Relaxed structures: Sr2Zn2GeSn

In Sr2Zn2GeSn, every Sr atom was replaced by Na, Ca or Eu. Each began in the structure of Sr2Zn2GeSn, and the atoms and the lattice relaxed within its symmetry.

Sr2Zn2GeSn (P-6m2), relaxed in PBEsol (our DFT code):
{"group": "P-6m2", "cell": {"a": 4.45, "c": 8.939}, "sites": [["Ge", "1e", "2/3", "1/3", 0], ["Sn", "1d", "1/3", "2/3", 0.5], ["Sr", "2g", 0, 0, 0.2411], ["Zn", "1c", "1/3", "2/3", 0], ["Zn", "1f", "2/3", "1/3", 0.5]]}

Sr2Zn2GeSn (P-6m2), relaxed in SG4 (VASP):
{"group": "P-6m2", "cell": {"a": 4.466, "c": 8.893}, "sites": [["Ge", "1e", "2/3", "1/3", 0], ["Sn", "1d", "1/3", "2/3", 0.5], ["Sr", "2g", 0, 0, 0.2412], ["Zn", "1c", "1/3", "2/3", 0], ["Zn", "1f", "2/3", "1/3", 0.5]]}

Sr2Zn2GeSn (P-6m2), relaxed in LDA+U (VASP):
{"group": "P-6m2", "cell": {"a": 4.397, "c": 8.829}, "sites": [["Ge", "1e", "2/3", "1/3", 0], ["Sn", "1d", "1/3", "2/3", 0.5], ["Sr", "2g", 0, 0, 0.2408], ["Zn", "1c", "1/3", "2/3", 0], ["Zn", "1f", "2/3", "1/3", 0.5]]}

Sr2Zn2GeSn (P-6m2), relaxed in HSE12s (our DFT code):
{"group": "P-6m2", "cell": {"a": 4.528, "c": 9.077}, "sites": [["Ge", "1e", "2/3", "1/3", 0], ["Sn", "1d", "1/3", "2/3", 0.5], ["Sr", "2g", 0, 0, 0.2425], ["Zn", "1c", "1/3", "2/3", 0], ["Zn", "1f", "2/3", "1/3", 0.5]]}

Sr2Zn2GeSn (P-6m2), relaxed in HSE06 (our DFT code):
{"group": "P-6m2", "cell": {"a": 4.519, "c": 9.07}, "sites": [["Ge", "1e", "2/3", "1/3", 0], ["Sn", "1d", "1/3", "2/3", 0.5], ["Sr", "2g", 0, 0, 0.2426], ["Zn", "1c", "1/3", "2/3", 0], ["Zn", "1f", "2/3", "1/3", 0.5]]}

Na2Zn2GeSn (P-6m2), unstable to distortion according to a learned potential, relaxed in LDA+U (VASP):
{"group": "P-6m2", "cell": {"a": 4.476, "c": 6.801}, "sites": [["Ge", "1e", "2/3", "1/3", 0], ["Na", "2g", 0, 0, 0.2392], ["Sn", "1d", "1/3", "2/3", 0.5], ["Zn", "1c", "1/3", "2/3", 0], ["Zn", "1f", "2/3", "1/3", 0.5]]}

Na2Zn2GeSn (P-6m2), unstable to distortion according to a learned potential, relaxed in r2SCAN (our DFT code):
{"group": "P-6m2", "cell": {"a": 4.531, "c": 7.146}, "sites": [["Ge", "1e", "2/3", "1/3", 0], ["Na", "2g", 0, 0, 0.2385], ["Sn", "1d", "1/3", "2/3", 0.5], ["Zn", "1c", "1/3", "2/3", 0], ["Zn", "1f", "2/3", "1/3", 0.5]]}

Na2Zn2GeSn (P-6m2), unstable to distortion according to a learned potential, relaxed in HSE06 (our DFT code):
{"group": "P-6m2", "cell": {"a": 4.611, "c": 6.895}, "sites": [["Ge", "1e", "2/3", "1/3", 0], ["Na", "2g", 0, 0, 0.24], ["Sn", "1d", "1/3", "2/3", 0.5], ["Zn", "1c", "1/3", "2/3", 0], ["Zn", "1f", "2/3", "1/3", 0.5]]}

Ca2Zn2GeSn (P-6m2), unstable to distortion according to a learned potential, relaxed in SG4 (VASP):
{"group": "P-6m2", "cell": {"a": 4.447, "c": 7.793}, "sites": [["Ca", "2g", 0, 0, 0.2419], ["Ge", "1e", "2/3", "1/3", 0], ["Sn", "1d", "1/3", "2/3", 0.5], ["Zn", "1c", "1/3", "2/3", 0], ["Zn", "1f", "2/3", "1/3", 0.5]]}

Ca2Zn2GeSn (P-6m2), unstable to distortion according to a learned potential, relaxed in LDA+U (VASP):
{"group": "P-6m2", "cell": {"a": 4.381, "c": 7.696}, "sites": [["Ca", "2g", 0, 0, 0.2417], ["Ge", "1e", "2/3", "1/3", 0], ["Sn", "1d", "1/3", "2/3", 0.5], ["Zn", "1c", "1/3", "2/3", 0], ["Zn", "1f", "2/3", "1/3", 0.5]]}

Ca2Zn2GeSn (P-6m2), unstable to distortion according to a learned potential, relaxed in r2SCAN (our DFT code):
{"group": "P-6m2", "cell": {"a": 4.41, "c": 8.339}, "sites": [["Ca", "2g", 0, 0, 0.2417], ["Ge", "1e", "2/3", "1/3", 0], ["Sn", "1d", "1/3", "2/3", 0.5], ["Zn", "1c", "1/3", "2/3", 0], ["Zn", "1f", "2/3", "1/3", 0.5]]}

Ca2Zn2GeSn (P-6m2), unstable to distortion according to a learned potential, relaxed in HSE06 (our DFT code):
{"group": "P-6m2", "cell": {"a": 4.447, "c": 8.345}, "sites": [["Ca", "2g", 0, 0, 0.2423], ["Ge", "1e", "2/3", "1/3", 0], ["Sn", "1d", "1/3", "2/3", 0.5], ["Zn", "1c", "1/3", "2/3", 0], ["Zn", "1f", "2/3", "1/3", 0.5]]}

Eu2Zn2GeSn (P-6m2), spin-polarized, unstable to distortion according to a learned potential, relaxed in LDA+U (VASP):
{"group": "P-6m2", "cell": {"a": 4.438, "c": 8.108}, "sites": [["Eu", "2g", 0, 0, 0.2405], ["Ge", "1e", "2/3", "1/3", 0], ["Sn", "1d", "1/3", "2/3", 0.5], ["Zn", "1c", "1/3", "2/3", 0], ["Zn", "1f", "2/3", "1/3", 0.5]]}

Eu2Zn2GeSn (P-6m2), spin-polarized, unstable to distortion according to a learned potential, relaxed in r2SCAN (our DFT code) (doubtful: it relaxed to a cell whose proportions differ from the given one's by over 8%):
{"group": "P-6m2", "cell": {"a": 4.436, "c": 8.65}, "sites": [["Eu", "2g", 0, 0, 0.2402], ["Ge", "1e", "2/3", "1/3", 0], ["Sn", "1d", "1/3", "2/3", 0.5], ["Zn", "1c", "1/3", "2/3", 0], ["Zn", "1f", "2/3", "1/3", 0.5]]}

Eu2Zn2GeSn (P-6m2), spin-polarized, unstable to distortion according to a learned potential, relaxed in HSE12s (our DFT code) (doubtful: it relaxed to a cell whose proportions differ from the given one's by over 8%):
{"group": "P-6m2", "cell": {"a": 4.522, "c": 8.91}, "sites": [["Eu", "2g", 0, 0, 0.2416], ["Ge", "1e", "2/3", "1/3", 0], ["Sn", "1d", "1/3", "2/3", 0.5], ["Zn", "1c", "1/3", "2/3", 0], ["Zn", "1f", "2/3", "1/3", 0.5]]}

Eu2Zn2GeSn (P-6m2), spin-polarized, unstable to distortion according to a learned potential, relaxed in HSE06 (our DFT code) (doubtful: it relaxed to a cell whose proportions differ from the given one's by over 8%):
{"group": "P-6m2", "cell": {"a": 4.509, "c": 8.798}, "sites": [["Eu", "2g", 0, 0, 0.2413], ["Ge", "1e", "2/3", "1/3", 0], ["Sn", "1d", "1/3", "2/3", 0.5], ["Zn", "1c", "1/3", "2/3", 0], ["Zn", "1f", "2/3", "1/3", 0.5]]}

Na2Zn2GeSn (P-6m2), held on the lattice of Sr2Zn2GeSn, relaxed in PBEsol (our DFT code):
{"group": "P-6m2", "cell": {"a": 4.45, "c": 8.938}, "sites": [["Ge", "1e", "2/3", "1/3", 0], ["Na", "2g", 0, 0, 0.2358], ["Sn", "1d", "1/3", "2/3", 0.5], ["Zn", "1c", "1/3", "2/3", 0], ["Zn", "1f", "2/3", "1/3", 0.5]]}

Na2Zn2GeSn (P-6m2), held on the lattice of Sr2Zn2GeSn, relaxed in LDA+U (VASP):
{"group": "P-6m2", "cell": {"a": 4.397, "c": 8.829}, "sites": [["Ge", "1e", "2/3", "1/3", 0], ["Na", "2g", 0, 0, 0.2349], ["Sn", "1d", "1/3", "2/3", 0.5], ["Zn", "1c", "1/3", "2/3", 0], ["Zn", "1f", "2/3", "1/3", 0.5]]}

Na2Zn2GeSn (P-6m2), held on the lattice of Sr2Zn2GeSn, relaxed in r2SCAN (our DFT code):
{"group": "P-6m2", "cell": {"a": 4.479, "c": 9.118}, "sites": [["Ge", "1e", "2/3", "1/3", 0], ["Na", "2g", 0, 0, 0.234], ["Sn", "1d", "1/3", "2/3", 0.5], ["Zn", "1c", "1/3", "2/3", 0], ["Zn", "1f", "2/3", "1/3", 0.5]]}

Na2Zn2GeSn (P-6m2), held on the lattice of Sr2Zn2GeSn, relaxed in HSE06 (our DFT code):
{"group": "P-6m2", "cell": {"a": 4.519, "c": 9.069}, "sites": [["Ge", "1e", "2/3", "1/3", 0], ["Na", "2g", 0, 0, 0.2341], ["Sn", "1d", "1/3", "2/3", 0.5], ["Zn", "1c", "1/3", "2/3", 0], ["Zn", "1f", "2/3", "1/3", 0.5]]}
